Relaxed structures: SbSI

In SbSI, one Sb atom in 8 was replaced by Mg, Sn or Bi. All runs used one cell of 24 atoms, in which the atoms and the lattice relaxed.

Mg substituting for Sb in SbSI (Pnma), 1 in 8, relaxed in PBE+D3(BJ) (VASP):
24
Lattice="0 -7.9427 0 -8.4909 0 0.1446 0.1758 0 -10.1835" pbc="T T T"
S -1.174 -7.022 -9.704
S -1.174 -3.064 -9.704
Sb -7.281 -7.024 -8.741
Sb -7.281 -3.061 -8.741
I -4.211 -5.043 -8.458
I -4.164 -1.071 -8.413
I 0.014 -1.071 -6.869
I -0.05 -5.043 -6.807
Sb -3.182 -7.048 -6.208
Sb -3.182 -3.037 -6.208
S -5.54 -7.106 -5.434
S -5.54 -2.98 -5.434
S -2.631 -1.071 -4.608
S -2.858 -5.043 -4.46
Sb -5.308 -5.043 -3.791
Mg -4.981 -1.071 -3.82
I -8.277 -7.04 -3.191
I -8.277 -3.045 -3.191
I -4.175 -7.11 -1.746
I -4.175 -2.976 -1.746
Sb -1.028 -5.043 -1.279
Sb -1.031 -1.071 -1.26
S -7.14 -5.043 -0.342
S -7.135 -1.071 -0.311

Sn substituting for Sb in SbSI (Pnma), 1 in 8, spin-polarized, relaxed in PBE+D3(BJ) (VASP):
24
Lattice="0 -8.0657 0 -8.4434 0 0.0744 0.0903 0 -10.1622" pbc="T T T"
S -1.265 -7.136 -9.697
S -1.265 -3.105 -9.697
Sb -7.322 -7.136 -8.825
Sb -7.322 -3.106 -8.825
I -4.254 -5.121 -8.394
I -4.239 -1.088 -8.36
I -0.07 -5.121 -6.827
I -0.026 -1.088 -6.841
Sb -3.093 -7.151 -6.27
Sb -3.093 -3.091 -6.27
S -5.509 -7.119 -5.558
S -5.509 -3.123 -5.558
S -2.756 -1.088 -4.576
S -2.839 -5.121 -4.519
Sb -5.253 -5.121 -3.832
Sn -5.188 -1.088 -3.777
I -8.282 -7.144 -3.263
I -8.282 -3.098 -3.263
I -4.172 -7.143 -1.673
I -4.172 -3.098 -1.673
Sb -1.045 -5.121 -1.283
Sb -1.049 -1.088 -1.268
S -7.117 -5.121 -0.408
S -7.116 -1.088 -0.395
